Relaxed structures: OsSe2

One point defect at a time was put into OsSe2: Se vacancy; Os-on-Se antisite; Os vacancy. The perfect cell has 24 atoms. Its lattice was held, and the atoms relaxed.

A neutral Se vacancy in OsSe2 (Pa-3), 24-atom cell, relaxed in r2SCAN (VASP):
{"group": "R3", "cell": {"a": 8.458, "c": 20.717}, "sites": [["Os", "3a", 0, 0, 0.0025], ["Os", "3a", 0, 0, 0.5001], ["Os", "9b", 0.0148, 0.504, 0.5013], ["Os", "9b", 0.167, 0.3344, 0.3326], ["Se", "3a", 0, 0, 0.2967], ["Se", "3a", 0, 0, 0.6878], ["Se", "3a", 0, 0, 0.8109], ["Se", "9b", 0.0019, 0.7499, 0.5634], ["Se", "9b", 0.0041, 0.7527, 0.0653], ["Se", "9b", 0.0862, 0.4193, 0.1034], ["Se", "9b", 0.0896, 0.4151, 0.6051]]}

A neutral Se vacancy in OsSe2 (Pa-3), 24-atom cell, relaxed in PBEsol (VASP):
{"group": "R3", "cell": {"a": 8.405, "c": 20.588}, "sites": [["Os", "3a", 0, 0, 0.0022], ["Os", "3a", 0, 0, 0.5002], ["Os", "9b", 0.0001, 0.4999, 0.9993], ["Os", "9b", 0.0127, 0.5031, 0.5009], ["Se", "3a", 0, 0, 0.3009], ["Se", "3a", 0, 0, 0.6869], ["Se", "3a", 0, 0, 0.8113], ["Se", "9b", 0.0005, 0.2479, 0.437], ["Se", "9b", 0.0026, 0.752, 0.065], ["Se", "9b", 0.0821, 0.667, 0.2295], ["Se", "9b", 0.0887, 0.4157, 0.6049]]}

A neutral Os-on-Se antisite in OsSe2 (Pa-3), 24-atom cell, relaxed in r2SCAN (VASP):
{"group": "R3", "cell": {"a": 8.458, "c": 20.717}, "sites": [["Os", "3a", 0, 0, 0.1964], ["Os", "3a", 0, 0, 0.4985], ["Os", "3a", 0, 0, 0.9986], ["Os", "9b", 0.1692, 0.8306, 0.3336], ["Os", "9b", 0.1725, 0.346, 0.8338], ["Se", "3a", 0, 0, 0.3101], ["Se", "3a", 0, 0, 0.6896], ["Se", "3a", 0, 0, 0.8133], ["Se", "9b", 0.0002, 0.7516, 0.5622], ["Se", "9b", 0.0039, 0.754, 0.0619], ["Se", "9b", 0.0847, 0.4158, 0.1029], ["Se", "9b", 0.0853, 0.4142, 0.6034]]}

A neutral Os-on-Se antisite in OsSe2 (Pa-3), 24-atom cell, relaxed in PBEsol (VASP):
{"group": "R3", "cell": {"a": 8.405, "c": 20.588}, "sites": [["Os", "3a", 0, 0, 0.1968], ["Os", "3a", 0, 0, 0.4984], ["Os", "3a", 0, 0, 0.9984], ["Os", "9b", 0.1691, 0.8307, 0.3334], ["Os", "9b", 0.1722, 0.3457, 0.8336], ["Se", "3a", 0, 0, 0.3111], ["Se", "3a", 0, 0, 0.6894], ["Se", "3a", 0, 0, 0.8144], ["Se", "9b", 0.0029, 0.7536, 0.0617], ["Se", "9b", 0.0839, 0.4165, 0.103], ["Se", "9b", 0.0849, 0.4147, 0.6034], ["Se", "9b", 0.0854, 0.6676, 0.2287]]}

A neutral Os vacancy in OsSe2 (Pa-3), 24-atom cell, relaxed in r2SCAN (VASP):
{"group": "R-3", "cell": {"a": 8.458, "c": 20.717}, "sites": [["Os", "3b", 0, 0, 0.5], ["Os", "9d", 0, 0.5, 0.5], ["Os", "9e", 0, 0.5, 0], ["Se", "6c", 0, 0, 0.1888], ["Se", "6c", 0, 0, 0.3104], ["Se", "18f", 0.0038, 0.7468, 0.0635], ["Se", "18f", 0.0101, 0.755, 0.5637]]}

A neutral Os vacancy in OsSe2 (Pa-3), 24-atom cell, relaxed in PBEsol (VASP):
{"group": "R-3", "cell": {"a": 8.405, "c": 20.588}, "sites": [["Os", "3b", 0, 0, 0.5], ["Os", "9d", 0, 0.5, 0.5], ["Os", "9e", 0, 0.5, 0], ["Se", "6c", 0, 0, 0.1885], ["Se", "6c", 0, 0, 0.3109], ["Se", "18f", 0.0016, 0.7476, 0.0627], ["Se", "18f", 0.0082, 0.754, 0.5635]]}
